Crystal record: Cu2In2Bi (P3m1)

This crystal was built from Ni2In2Bi (P3m1; itself made from Ni2In3 by substitution) by replacing Ni by Cu.

VASP relaxed the cell in PBE, with PBE PAW potentials (Cu, In_d, Bi_d), a 500 eV cutoff, Gaussian smearing of 0.1 eV. A copy was also relaxed with the machine-learned potential PET-OMat-S.

Computing times, on virtual CPUs of a shared server
Method | k-points | One run
PBE (VASP) | 9×9×3 | 4.3 min on 2 CPUs
PET-OMat-S | n/a | under 1 s on 1 CPU
One run is the wall time to compute the 10-atom cell from scratch, at fixed geometry with those k-points, plus any analysis of its bands, orbitals and charges, which differs between methods.

The density of states is a broadened average over interpolated bands, and can be 20% or more from the value at the Fermi level itself.

Property | Method and value
Formation energy (eV/atom) | PBE gives 0.103, PET-OMat-S gives 0.106
Volume per atom (Å³) | PBE gives 22.08, PET-OMat-S gives 21.85
Bulk modulus (GPa) | PET-OMat-S gives 58
Density of states at E_F (states/eV per atom) | PBE gives 0.39

It has no band gap in PBE, and the states at the Fermi level are mainly Cu d, Bi p and In p.

At 0 K, PET-OMat-S finds no imaginary vibration in a supercell of 40 atoms. In PBE it is unstable against its elements.

{"space_group": "P3m1 (No. 156)", "abc_angstrom": [4.517, 4.517, 12.492], "angles": [90, 90, 120], "sites": [["Cu", "1c", 0.6667, 0.3333, 0.423], ["Cu", "1b", 0.3333, 0.6667, 0.1219], ["Cu", "1c", 0.6667, 0.3333, 0.8839], ["Cu", "1b", 0.3333, 0.6667, 0.57], ["In", "1c", 0.6667, 0.3333, 0.1916], ["In", "1b", 0.3333, 0.6667, 0.3386], ["In", "1c", 0.6667, 0.3333, 0.6554], ["In", "1a", 0, 0, 0.4927], ["Bi", "1a", 0, 0, 0.0133], ["Bi", "1b", 0.3333, 0.6667, 0.8097]]}